Relaxed structures: Ca2NbPt3Ge4

In Ca2NbPt3Ge4, one Ge atom in 12 (site 3 of 3) was replaced by Al, Si or In. All runs used one cell of 30 atoms, in which the atoms and the lattice relaxed.

Ca2NbPt3Ge4 (C222), relaxed in r2SCAN:
{"group": "C222", "cell": {"a": 5.901, "b": 5.905, "c": 10.989}, "sites": [["Ca", "4k", 0.25, 0.25, 0.2555], ["Ge", "2c", 0, 0.5, 0.5], ["Ge", "2d", 0, 0, 0.5], ["Ge", "4k", 0.25, 0.25, 0.8563], ["Nb", "2a", 0, 0, 0], ["Pt", "2b", 0, 0.5, 0], ["Pt", "4k", 0.25, 0.25, 0.6272]]}

Ca2NbPt3Ge4 (C222), relaxed in PBEsol:
{"group": "C222", "cell": {"a": 5.852, "b": 5.856, "c": 10.99}, "sites": [["Ca", "4k", 0.25, 0.25, 0.2538], ["Ge", "2c", 0, 0.5, 0.5], ["Ge", "2d", 0, 0, 0.5], ["Ge", "4k", 0.25, 0.25, 0.8561], ["Nb", "2a", 0, 0, 0], ["Pt", "2b", 0, 0.5, 0], ["Pt", "4k", 0.25, 0.25, 0.6292]]}

Ca2NbPt3Ge4 (C222), relaxed in HSE06:
{"group": "C222", "cell": {"a": 5.873, "b": 5.879, "c": 11.061}, "sites": [["Ca", "4k", 0.25, 0.25, 0.2539], ["Ge", "2c", 0, 0.5, 0.5], ["Ge", "2d", 0, 0, 0.5], ["Ge", "4k", 0.25, 0.25, 0.8568], ["Nb", "2a", 0, 0, 0], ["Pt", "2b", 0, 0.5, 0], ["Pt", "4k", 0.25, 0.25, 0.6276]]}

Al substituting for Ge (site 3 of 3) in Ca2NbPt3Ge4 (C222), 1 in 12, relaxed in r2SCAN:
30
Lattice="4.1653 4.1978 0 -8.3382 4.2052 0 0 0 10.9649" pbc="T T T"
Nb -4.17 4.203 0
Nb -0.001 4.221 0.012
Pt -2.088 6.302 0.017
Nb -4.174 8.382 0.012
Ge -6.238 4.213 1.579
Ge -2.103 4.192 1.579
Ge 2.081 4.199 1.587
Ca -0.001 2.1 2.794
Ca -4.162 6.312 2.792
Ca -0.013 6.292 2.792
Pt -6.251 4.207 4.094
Pt -2.089 4.199 4.094
Pt 2.081 4.199 4.1
Ge -2.094 2.102 5.479
Ge -4.17 4.203 5.489
Ge -0.007 4.211 5.496
Ge -6.246 6.303 5.479
Ge -2.088 6.302 5.469
Ge -4.169 8.392 5.496
Pt -4.173 2.112 6.877
Pt -0.001 2.1 6.856
Pt -4.167 6.293 6.877
Ca -6.251 4.176 8.169
Ca -2.09 4.23 8.169
Ca 2.081 4.199 8.15
Al -0.001 2.1 9.34
Ge -4.139 2.114 9.402
Ge -4.202 6.291 9.402
Pt -2.017 2.098 10.953
Pt 2.015 2.102 10.953

Al substituting for Ge (site 3 of 3) in Ca2NbPt3Ge4 (C222), 1 in 12, relaxed in PBEsol:
30
Lattice="4.128 4.1593 0 -8.2657 4.1689 0 0 0 10.9773" pbc="T T T"
Nb -0.001 4.184 0.014
Pt -2.07 6.245 0.011
Nb -4.14 8.306 0.014
Ge -6.185 4.174 1.583
Ge -2.084 4.157 1.583
Ge 2.062 4.161 1.593
Ca -0.002 2.081 2.778
Ca -0.012 6.236 2.774
Ca -4.129 6.255 2.774
Pt -6.197 4.168 4.075
Pt -2.072 4.163 4.075
Pt 2.062 4.161 4.082
Ge -2.074 2.084 5.482
Ge -4.134 4.166 5.496
Ge -0.007 4.172 5.5
Ge -6.195 6.247 5.482
Ge -2.07 6.245 5.478
Ge -4.134 8.319 5.5
Pt -4.135 2.092 6.907
Pt -0.002 2.081 6.886
Pt -4.134 6.239 6.907
Ca -6.195 4.14 8.198
Ca -2.074 4.191 8.198
Ca 2.062 4.161 8.178
Ge -4.103 2.093 9.408
Al -0.002 2.081 9.353
Ge -4.166 6.238 9.408
Pt -2.007 2.081 10.973
Pt 2.004 2.082 10.973
Nb -4.134 4.166 10.975

Al substituting for Ge (site 3 of 3) in Ca2NbPt3Ge4 (C222), 1 in 12, relaxed in HSE06:
30
Lattice="4.1507 4.1756 0 -8.3096 4.1836 0 0 0 11.032" pbc="T T T"
Nb -4.156 4.181 0.001
Nb -0.001 4.194 0.011
Pt -2.081 6.269 0.017
Nb -4.16 8.344 0.011
Ge -6.215 4.194 1.584
Ge -2.097 4.168 1.584
Ge 2.074 4.177 1.592
Ca -0.001 2.089 2.798
Ca -4.148 6.28 2.788
Ca -0.013 6.257 2.788
Pt -6.229 4.185 4.117
Pt -2.083 4.177 4.117
Pt 2.074 4.177 4.121
Ge -2.091 2.091 5.516
Ge -4.156 4.181 5.52
Ge -0.006 4.194 5.525
Ge -6.221 6.27 5.516
Ge -2.081 6.269 5.506
Ge -4.155 8.343 5.525
Pt -4.161 2.104 6.926
Pt -0.001 2.089 6.886
Pt -4.152 6.258 6.926
Ca -6.232 4.156 8.239
Ca -2.08 4.206 8.239
Ca 2.074 4.177 8.22
Al -0.001 2.089 9.394
Ge -4.126 2.103 9.466
Ge -4.186 6.259 9.466
Pt -2.019 2.086 11.024
Pt 2.016 2.093 11.024

Si substituting for Ge (site 3 of 3) in Ca2NbPt3Ge4 (C222), 1 in 12, relaxed in r2SCAN:
30
Lattice="4.1738 4.1739 0 -8.3519 4.1782 0 0 0 10.9329" pbc="T T T"
Ge -6.253 4.187 1.561
Ge -2.1 4.166 1.561
Ge 2.086 4.175 1.558
Ca -0.001 2.088 2.78
Ca -4.172 6.269 2.801
Ca -0.008 6.259 2.801
Pt -6.28 4.198 4.075
Pt -2.074 4.156 4.075
Pt 2.086 4.175 4.083
Ge -4.177 4.177 5.447
Ge -2.09 6.264 5.444
Ge -0.003 0.031 5.488
Ge -2.059 2.083 5.495
Ge 2.057 2.092 5.495
Ge 0.002 4.145 5.488
Pt -4.176 6.265 6.831
Pt -0.004 6.262 6.831
Pt -0.001 2.088 6.981
Ca -6.268 4.177 8.14
Ca -2.085 4.177 8.14
Ca 2.086 4.175 8.158
Ge -4.164 2.094 9.352
Si -0.001 2.088 9.396
Ge -4.189 6.26 9.352
Pt -2.028 2.084 10.881
Pt 2.026 2.092 10.881
Nb -8.347 4.176 10.922
Nb -4.177 4.177 10.921
Nb -0.006 4.178 10.922
Pt -2.09 6.264 10.93

Si substituting for Ge (site 3 of 3) in Ca2NbPt3Ge4 (C222), 1 in 12, relaxed in PBEsol:
30
Lattice="4.1377 4.1397 0 -8.2805 4.1447 0 0 0 10.9359" pbc="T T T"
Ge -2.081 4.131 1.564
Ge 2.068 4.141 1.56
Ge -6.201 4.155 1.564
Ca -0.001 2.071 2.763
Ca -4.136 6.218 2.781
Ca -0.009 6.208 2.781
Pt -2.056 4.121 4.055
Pt 2.068 4.141 4.061
Pt -6.226 4.165 4.055
Ge -4.141 4.143 5.45
Ge -2.072 6.213 5.442
Ge -0.003 0.028 5.491
Ge -2.044 2.065 5.496
Ge 2.043 2.076 5.496
Ge 0.002 4.113 5.491
Pt -4.138 6.214 6.857
Pt -0.007 6.212 6.857
Pt -0.001 2.071 6.998
Ca -6.216 4.146 8.162
Ca -2.066 4.141 8.162
Ca 2.068 4.141 8.179
Ge -4.13 2.078 9.352
Si -0.001 2.071 9.397
Ge -4.152 6.208 9.352
Pt -2.015 2.067 10.887
Pt 2.014 2.074 10.887
Nb -4.141 4.143 10.924
Nb -0.006 4.145 10.925
Pt -2.072 6.213 10.934
Nb -4.138 8.28 10.925

Si substituting for Ge (site 3 of 3) in Ca2NbPt3Ge4 (C222), 1 in 12, relaxed in HSE06:
30
Lattice="4.1542 4.1519 0 -8.3159 4.1592 0 0 0 11.0056" pbc="T T T"
Ge -2.093 4.146 1.567
Ge -6.225 4.168 1.567
Ge 2.076 4.153 1.561
Ca -0.001 2.077 2.781
Ca -4.155 6.237 2.801
Ca -0.01 6.228 2.801
Pt -2.065 4.136 4.099
Pt -6.254 4.178 4.099
Pt 2.076 4.153 4.104
Ge -0.004 0.03 5.524
Ge -2.05 2.073 5.53
Ge 2.048 2.082 5.53
Ge 0.001 4.125 5.524
Ge -4.159 4.157 5.484
Ge -2.082 6.233 5.484
Pt -4.16 6.235 6.881
Pt -0.004 6.23 6.881
Pt -0.001 2.077 7.027
Ca -6.242 4.159 8.213
Ca -2.076 4.155 8.213
Ca 2.076 4.153 8.232
Ge -4.148 2.083 9.419
Ge -4.17 6.23 9.419
Si -0.001 2.077 9.46
Pt -2.025 2.074 10.957
Pt 2.023 2.081 10.957
Nb -8.31 4.16 10.994
Nb -4.159 4.157 10.994
Nb -0.008 4.154 10.994
Pt -2.082 6.233 11.002

In substituting for Ge (site 3 of 3) in Ca2NbPt3Ge4 (C222), 1 in 12, relaxed in r2SCAN:
30
Lattice="4.1596 4.223 0 -8.3312 4.2349 0 0 0 11.0543" pbc="T T T"
Nb -4.168 4.231 0.022
Nb 0.008 4.308 0.044
Pt -2.088 6.342 0.019
Nb -4.184 8.377 0.044
Pt -2.133 2.12 0.103
Pt -6.202 6.342 0.103
Ge -6.252 4.224 1.613
Ge -2.084 4.238 1.613
Ge 2.078 4.225 1.634
Ca -4.168 2.121 2.815
Ca -0.002 2.114 2.823
Ca -4.167 6.341 2.815
Pt -6.217 4.2 4.132
Pt 2.078 4.225 4.131
Pt -2.118 4.262 4.132
Ge -2.139 2.129 5.459
Ge -0.018 4.284 5.511
Ge -6.196 6.333 5.459
Ge -2.088 6.342 5.537
Ge -4.158 8.401 5.511
Ge -4.168 4.231 5.577
Pt -0.002 2.114 6.706
Pt -4.163 2.124 6.96
Pt -4.172 6.338 6.96
Ca 2.078 4.225 8.139
Ca -6.231 4.186 8.217
Ca -2.104 4.276 8.217
In -0.002 2.114 9.388
Ge -4.149 2.149 9.483
Ge -4.187 6.313 9.483

In substituting for Ge (site 3 of 3) in Ca2NbPt3Ge4 (C222), 1 in 12, relaxed in PBEsol:
30
Lattice="4.1223 4.1806 0 -8.258 4.194 0 0 0 11.072" pbc="T T T"
Nb -4.131 4.19 0.018
Nb 0.008 4.259 0.046
Pt -2.07 6.28 0.009
Nb -4.148 8.301 0.046
Pt -2.107 2.101 0.107
Pt -6.156 6.278 0.107
Ge -6.195 4.176 1.617
Ge -2.067 4.204 1.617
Ge 2.059 4.183 1.64
Ca -4.126 2.1 2.799
Ca -0.002 2.093 2.808
Ca -4.137 6.279 2.799
Pt -6.164 4.152 4.114
Pt -2.099 4.227 4.114
Pt 2.059 4.183 4.116
Ge -2.113 2.112 5.463
Ge -0.017 4.238 5.517
Ge -6.15 6.267 5.463
Ge -4.123 8.322 5.517
Ge -4.131 4.19 5.582
Ge -2.07 6.28 5.559
Pt -0.002 2.093 6.75
Pt -4.117 2.103 6.992
Pt -4.145 6.276 6.992
Ca 2.059 4.183 8.172
Ca -6.175 4.141 8.254
Ca -2.087 4.238 8.254
In -0.002 2.093 9.401
Ge -4.105 2.121 9.496
Ge -4.158 6.258 9.496

In substituting for Ge (site 3 of 3) in Ca2NbPt3Ge4 (C222), 1 in 12, relaxed in HSE06:
30
Lattice="4.1466 4.2082 0 -8.3061 4.2211 0 0 0 11.1015" pbc="T T T"
Nb -4.155 4.217 0.027
Nb 0.011 4.286 0.041
Pt -2.082 6.321 0.031
Nb -4.175 8.356 0.041
Pt -2.127 2.11 0.099
Pt -6.183 6.323 0.099
Ge -6.238 4.215 1.613
Ge -2.072 4.219 1.613
Ge 2.071 4.21 1.636
Ca -0.002 2.106 2.825
Ca -4.153 6.324 2.808
Ca -0.011 6.318 2.808
Pt -6.19 4.189 4.15
Pt -2.12 4.244 4.15
Pt 2.071 4.21 4.149
Ge -2.146 2.12 5.487
Ge -0.022 4.276 5.53
Ge -6.164 6.314 5.487
Ge -4.142 8.365 5.53
Ge -4.155 4.217 5.606
Ge -2.082 6.321 5.555
Pt -0.002 2.106 6.715
Pt -4.161 2.116 6.998
Pt -4.15 6.317 6.998
Ca 2.071 4.21 8.187
Ca -6.211 4.174 8.272
Ca -2.1 4.259 8.272
In -0.002 2.106 9.418
Ge -4.138 2.144 9.537
Ge -4.172 6.29 9.537
